Relaxed structures: Ti2VCN2

In Ti2VCN2, every Ti atom was replaced by Zr or Hf. Each began in the structure of Ti2VCN2, and the atoms and the lattice relaxed within its symmetry.

Ti2VCN2 (P3m1), relaxed in r2SCAN:
{"group": "P3m1", "cell": {"a": 2.982, "c": 7.28}, "sites": [["C", "1a", 0, 0, 0.1597], ["N", "1b", "1/3", "2/3", 0.5039], ["N", "1c", "2/3", "1/3", 0.8332], ["Ti", "1a", 0, 0, 0.6732], ["Ti", "1c", "2/3", "1/3", 0.3264], ["V", "1b", "1/3", "2/3", 0.0036]]}

Ti2VCN2 (P3m1), relaxed in r2SCAN+rVV10:
{"group": "P3m1", "cell": {"a": 2.976, "c": 7.268}, "sites": [["C", "1a", 0, 0, 0.1597], ["N", "1b", "1/3", "2/3", 0.5038], ["N", "1c", "2/3", "1/3", 0.8334], ["Ti", "1a", 0, 0, 0.6731], ["Ti", "1c", "2/3", "1/3", 0.3266], ["V", "1b", "1/3", "2/3", 0.0033]]}

Zr2VCN2 (P3m1), relaxed in r2SCAN+rVV10:
{"group": "P3m1", "cell": {"a": 3.186, "c": 7.582}, "sites": [["C", "1a", 0, 0, 0.1445], ["N", "1b", "1/3", "2/3", 0.5073], ["N", "1c", "2/3", "1/3", 0.8431], ["V", "1b", "1/3", "2/3", 0.0046], ["Zr", "1a", 0, 0, 0.6843], ["Zr", "1c", "2/3", "1/3", 0.3163]]}

Hf2VCN2 (P3m1), relaxed in r2SCAN+rVV10:
{"group": "P3m1", "cell": {"a": 3.163, "c": 7.509}, "sites": [["C", "1a", 0, 0, 0.149], ["Hf", "1a", 0, 0, 0.6843], ["Hf", "1c", "2/3", "1/3", 0.3153], ["N", "1b", "1/3", "2/3", 0.5077], ["N", "1c", "2/3", "1/3", 0.8372], ["V", "1b", "1/3", "2/3", 0.0065]]}

Zr2VCN2 (P3m1), held on the lattice of Ti2VCN2, relaxed in r2SCAN:
{"group": "P3m1", "cell": {"a": 2.982, "c": 7.28}, "sites": [["C", "1a", 0, 0, 0.1415], ["N", "1b", "1/3", "2/3", 0.5041], ["N", "1c", "2/3", "1/3", 0.8527], ["V", "1b", "1/3", "2/3", 0.0002], ["Zr", "1a", 0, 0, 0.6819], ["Zr", "1c", "2/3", "1/3", 0.3197]]}

Zr2VCN2 (P3m1), held on the lattice of Ti2VCN2, relaxed in PBEsol:
{"group": "P3m1", "cell": {"a": 2.96, "c": 7.231}, "sites": [["C", "1a", 0, 0, 0.1408], ["N", "1b", "1/3", "2/3", 0.5034], ["N", "1c", "2/3", "1/3", 0.8546], ["V", "1b", "1/3", "2/3", 0.9991], ["Zr", "1a", 0, 0, 0.6814], ["Zr", "1c", "2/3", "1/3", 0.3206]]}

Zr2VCN2 (P3m1), held on the lattice of Ti2VCN2, relaxed in r2SCAN+rVV10:
{"group": "P3m1", "cell": {"a": 2.976, "c": 7.268}, "sites": [["C", "1a", 0, 0, 0.1414], ["N", "1b", "1/3", "2/3", 0.504], ["N", "1c", "2/3", "1/3", 0.8529], ["V", "1b", "1/3", "2/3", 0], ["Zr", "1a", 0, 0, 0.6819], ["Zr", "1c", "2/3", "1/3", 0.3197]]}
